Orthorhombic CaMg5Pt6 from first principles

The starting structure is a calculated one from the Alexandria database (agm006136316).

We optimised the atoms and lattice with plane-wave r2SCAN in our DFT code, keeping the symmetry. We then ran the hybrid HSE06 (our DFT code) on the result. For comparison we relaxed it with PBEsol (our DFT code) and the machine-learned potential PET-MAD-S 1.6.

Computing times, on virtual CPUs of a shared Intel Xeon server
Method | k-points | One run
r2SCAN (our DFT code) | 8×8×5 | 3.4 min on 1 CPU
r2SCAN (VASP) | 8×8×5 | not given
PBEsol (our DFT code) | 8×8×5 | 2 min on 1 CPU
HSE06 (our DFT code) | 8×8×5 | 76 s on 12 CPUs
HSE03 (our DFT code) | 8×8×5 | 86 s on 12 CPUs
PET-MAD-S 1.6 | n/a | under 1 s on 1 CPU
One run is the wall time to compute the 12-atom cell from scratch, at fixed geometry with those k-points, plus any analysis of its bands, orbitals and charges, which differs between methods.

HSE06 tends to make a metal's bands too wide and its moments too large, so a GGA is often nearer to measurement. The density of states is a broadened average over interpolated bands, and can be 20% or more from the value at the Fermi level itself.

Property | Method and value
Formation energy (eV/atom) | r2SCAN gives −0.866, PBEsol gives −0.776, PET-MAD-S 1.6 gives −0.881
Volume per atom (Å³) | r2SCAN gives 16.26, PBEsol gives 16.07, PET-MAD-S 1.6 gives 16.40
Bulk modulus (GPa) | PBEsol gives 125, PET-MAD-S 1.6 gives 106
Density of states within 0.4 eV of E_F (states/eV per atom) | r2SCAN gives 0.23, HSE06 gives 0.19, PBEsol gives 0.24
Shear modulus (GPa) | PBEsol gives 57, PET-MAD-S 1.6 gives 45
Debye temperature from elasticity (K) | PBEsol gives 294, PET-MAD-S 1.6 gives 264

It has no band gap in r2SCAN. It has none in HSE06 or HSE03 either.

At 0 K, PBEsol finds no imaginary vibration at the zone centre.

data_CaMg5Pt6
_symmetry_space_group_name_H-M 'Cmmm'
_symmetry_Int_Tables_number 65
_cell_length_a 4.282
_cell_length_b 12.853
_cell_length_c 7.093
_cell_angle_alpha 90
_cell_angle_beta 90
_cell_angle_gamma 90
loop_
_atom_site_label
_atom_site_fract_x
_atom_site_fract_y
_atom_site_fract_z
Mg1 0 0 0.5
Mg2 0 0.3287 0
Mg3 0 0.3336 0.5
Ca1 0 0 0
Pt1 0 0.5 0.266
Pt2 0 0.1704 0.2599